Relaxed structures: Ga4NP3

One point defect at a time was put into Ga4NP3: P vacancy (site 4 of 6); Ga vacancy (site 8 of 8). The perfect cell has 32 atoms. Its lattice was held, and the atoms relaxed.

Ga4NP3 (Cm), relaxed in r2SCAN:
{"group": "Cm", "cell": {"a": 12.236, "b": 3.695, "c": 12.735, "beta": 100.61}, "sites": [["Ga", "2a", 0.0276, 0.5, 0.7594], ["Ga", "2a", 0.2407, 0, 0.3755], ["Ga", "2a", 0.241, 0, 0.8581], ["Ga", "2a", 0.2481, 0.5, 0.6494], ["Ga", "2a", 0.2714, 0.5, 0.1214], ["Ga", "2a", 0.4855, 0, 0.2254], ["Ga", "2a", 0.4922, 0.5, 0.0175], ["Ga", "2a", 0.4956, 0.5, 0.4977], ["N", "2a", 0.1914, 0.5, 0.7845], ["N", "2a", 0.4354, 0.5, 0.1525], ["P", "2a", 0.1806, 0.5, 0.2704], ["P", "2a", 0.1881, 0, 0.5429], ["P", "2a", 0.1889, 0, 0.0266], ["P", "2a", 0.4325, 0, 0.3941], ["P", "2a", 0.437, 0, 0.9092], ["P", "2a", 0.4443, 0.5, 0.6654]]}

Ga4NP3 (Cm), relaxed in PBEsol:
{"group": "Cm", "cell": {"a": 12.213, "b": 3.686, "c": 12.709, "beta": 100.64}, "sites": [["Ga", "2a", 0.0281, 0.5, 0.7595], ["Ga", "2a", 0.2404, 0, 0.3755], ["Ga", "2a", 0.241, 0, 0.858], ["Ga", "2a", 0.2483, 0.5, 0.6498], ["Ga", "2a", 0.2716, 0.5, 0.1213], ["Ga", "2a", 0.4852, 0, 0.2249], ["Ga", "2a", 0.4921, 0.5, 0.0176], ["Ga", "2a", 0.4954, 0.5, 0.4977], ["N", "2a", 0.1919, 0.5, 0.785], ["N", "2a", 0.4356, 0.5, 0.1528], ["P", "2a", 0.1805, 0.5, 0.27], ["P", "2a", 0.1881, 0, 0.5431], ["P", "2a", 0.1886, 0, 0.0265], ["P", "2a", 0.4324, 0, 0.3938], ["P", "2a", 0.4371, 0, 0.909], ["P", "2a", 0.4442, 0.5, 0.6656]]}

Ga4NP3 (Cm), relaxed in r2SCAN+D3(BJ)-ATM:
{"group": "Cm", "cell": {"a": 12.198, "b": 3.682, "c": 12.693, "beta": 100.63}, "sites": [["Ga", "2a", 0.0277, 0.5, 0.7595], ["Ga", "2a", 0.2406, 0, 0.3756], ["Ga", "2a", 0.241, 0, 0.858], ["Ga", "2a", 0.2483, 0.5, 0.6495], ["Ga", "2a", 0.2714, 0.5, 0.1215], ["Ga", "2a", 0.4853, 0, 0.2252], ["Ga", "2a", 0.4923, 0.5, 0.0175], ["Ga", "2a", 0.4956, 0.5, 0.4977], ["N", "2a", 0.1916, 0.5, 0.7847], ["N", "2a", 0.4354, 0.5, 0.1526], ["P", "2a", 0.1804, 0.5, 0.2703], ["P", "2a", 0.1881, 0, 0.5429], ["P", "2a", 0.1888, 0, 0.0265], ["P", "2a", 0.4324, 0, 0.394], ["P", "2a", 0.437, 0, 0.9092], ["P", "2a", 0.4444, 0.5, 0.6654]]}

A neutral P vacancy (site 4 of 6) in Ga4NP3 (Cm), 32-atom cell, relaxed in r2SCAN:
31
Lattice="-6.1181 1.8473 0.029 0 7.3893 0 -3.8337 -1.8473 -12.4992" pbc="T T T"
Ga -3.956 1.85 -12.273
Ga -3.955 5.538 -12.308
P -7.691 0.01 -12.13
P -7.691 3.692 -12.113
Ga -6.894 1.848 -10.907
Ga -6.906 5.549 -10.926
N -4.95 5.549 -10.577
N -4.929 1.845 -10.534
Ga -4.404 -0.027 -9.83
Ga -4.454 3.75 -9.634
P -8.286 1.777 -8.965
P -8.244 5.661 -8.99
Ga -7.878 3.725 -7.784
P -5.57 3.689 -7.553
Ga -7.369 7.425 -7.573
Ga -5.212 1.673 -6.348
Ga -5.082 5.643 -6.345
P -2.912 1.79 -5.761
P -2.79 5.566 -5.763
Ga -2.338 -0.01 -4.376
Ga -2.39 3.677 -4.44
P -6.096 1.838 -4.177
P -6.09 5.547 -4.222
Ga -5.267 3.702 -3.033
Ga -5.286 7.379 -2.998
N -3.327 3.692 -2.705
N -3.336 7.385 -2.676
Ga -2.879 1.848 -1.768
Ga -2.884 5.538 -1.766
P -0.582 1.855 -1.15
P -0.594 5.53 -1.133

A neutral P vacancy (site 4 of 6) in Ga4NP3 (Cm), 32-atom cell, relaxed in PBEsol:
31
Lattice="-6.1062 1.8429 0.0307 0 7.3717 0 -3.8226 -1.8429 -12.471" pbc="T T T"
Ga -3.943 5.527 -12.276
Ga -3.943 1.842 -12.239
P -7.673 0.011 -12.101
P -7.673 3.68 -12.082
Ga -6.869 1.842 -10.877
Ga -6.887 5.535 -10.899
N -4.909 1.842 -10.497
N -4.936 5.533 -10.547
Ga -4.387 -0.031 -9.8
Ga -4.445 3.737 -9.621
P -8.227 5.652 -8.967
P -8.256 1.757 -8.935
Ga -7.858 3.713 -7.767
P -5.551 3.681 -7.535
Ga -7.338 7.393 -7.546
Ga -5.197 1.657 -6.338
Ga -5.085 5.662 -6.347
P -2.792 5.559 -5.758
P -2.905 1.784 -5.748
Ga -2.334 -0.012 -4.362
Ga -2.394 3.673 -4.433
P -6.084 1.832 -4.169
P -6.087 5.541 -4.219
Ga -5.257 3.698 -3.031
Ga -5.274 7.361 -2.985
N -3.321 3.687 -2.697
N -3.328 7.367 -2.663
Ga -2.878 1.845 -1.767
Ga -2.88 5.525 -1.762
P -0.583 1.852 -1.154
P -0.593 5.516 -1.128

A neutral Ga vacancy (site 8 of 8) in Ga4NP3 (Cm), 32-atom cell, relaxed in r2SCAN:
31
Lattice="-6.1181 1.8473 0.029 0 7.3893 0 -3.8337 -1.8473 -12.4992" pbc="T T T"
Ga -4.294 1.864 -12.315
Ga -3.929 5.484 -12.176
P -7.671 -0.042 -12.149
Ga -6.889 1.889 -10.989
Ga -6.808 5.48 -10.991
N -4.955 1.787 -10.497
N -4.913 5.574 -10.476
Ga -4.505 -0.011 -9.615
Ga -4.502 3.695 -9.631
P -8.318 5.515 -9.162
P -8.325 1.864 -9.13
Ga -7.858 3.7 -7.801
Ga -7.837 7.376 -7.81
P -5.546 0.001 -7.496
P -5.564 3.703 -7.527
Ga -5.041 1.87 -6.202
Ga -5.021 5.534 -6.199
P -2.772 1.865 -5.777
P -2.761 5.526 -5.72
Ga -2.343 0.019 -4.366
Ga -2.301 3.678 -4.319
P -6.141 1.931 -4.129
P -6.048 5.518 -4.084
Ga -5.173 7.455 -3.188
Ga -5.152 3.705 -2.883
N -3.307 3.428 -2.764
N -3.373 7.648 -2.802
Ga -2.879 1.829 -1.811
P -0.536 1.793 -1.077
P -1.138 5.608 -0.935
P -3.223 5.552 -0.03

A neutral Ga vacancy (site 8 of 8) in Ga4NP3 (Cm), 32-atom cell, relaxed in PBEsol:
31
Lattice="-6.1062 1.8429 0.0307 0 7.3717 0 -3.8226 -1.8429 -12.471" pbc="T T T"
Ga -4.262 1.853 -12.286
P -7.635 -0.037 -12.109
Ga -3.89 5.478 -12.133
Ga -6.857 1.908 -10.986
Ga -6.78 5.438 -10.996
N -4.933 1.792 -10.47
N -4.894 5.552 -10.451
Ga -4.495 -0.011 -9.595
Ga -4.488 3.679 -9.609
P -8.29 5.494 -9.16
P -8.299 1.867 -9.127
Ga -7.851 3.692 -7.776
Ga -7.82 7.358 -7.809
P -5.532 0.003 -7.48
P -5.556 3.693 -7.508
Ga -5.052 1.865 -6.172
Ga -5.016 5.521 -6.18
P -2.781 1.858 -5.754
P -2.753 5.513 -5.714
Ga -2.378 0.014 -4.336
Ga -2.301 3.669 -4.307
P -6.156 1.934 -4.105
P -6.047 5.504 -4.072
Ga -5.226 7.44 -3.108
Ga -5.141 3.701 -2.872
N -3.4 7.612 -2.761
N -3.292 3.446 -2.735
Ga -2.886 1.826 -1.806
P -0.538 1.78 -1.076
P -1.052 5.602 -0.953
P -3.175 5.532 -0.12

A neutral Ga vacancy (site 8 of 8) in Ga4NP3 (Cm), 32-atom cell, relaxed in r2SCAN+D3(BJ)-ATM:
31
Lattice="-6.0991 1.8412 0.0299 0 7.3646 0 -3.8197 -1.8412 -12.4571" pbc="T T T"
Ga -4.264 1.863 -12.277
P -7.645 -0.042 -12.106
Ga -3.913 5.465 -12.136
Ga -6.865 1.888 -10.959
Ga -6.788 5.455 -10.959
N -4.935 1.787 -10.465
N -4.897 5.551 -10.442
Ga -4.491 -0.011 -9.586
Ga -4.489 3.68 -9.599
P -8.298 1.86 -9.105
P -8.292 5.493 -9.134
Ga -7.836 3.687 -7.771
Ga -7.813 7.351 -7.788
P -5.528 0.002 -7.473
P -5.547 3.69 -7.5
Ga -5.028 1.863 -6.176
Ga -5.005 5.516 -6.177
P -2.765 1.857 -5.752
P -2.75 5.507 -5.703
Ga -2.34 0.015 -4.343
Ga -2.29 3.667 -4.302
P -6.124 1.924 -4.108
P -6.029 5.5 -4.068
Ga -5.167 7.429 -3.154
Ga -5.132 3.694 -2.871
N -3.365 7.614 -2.778
N -3.29 3.426 -2.745
Ga -2.866 1.824 -1.801
P -0.531 1.789 -1.072
P -1.126 5.592 -0.946
P -3.216 5.533 -0.051
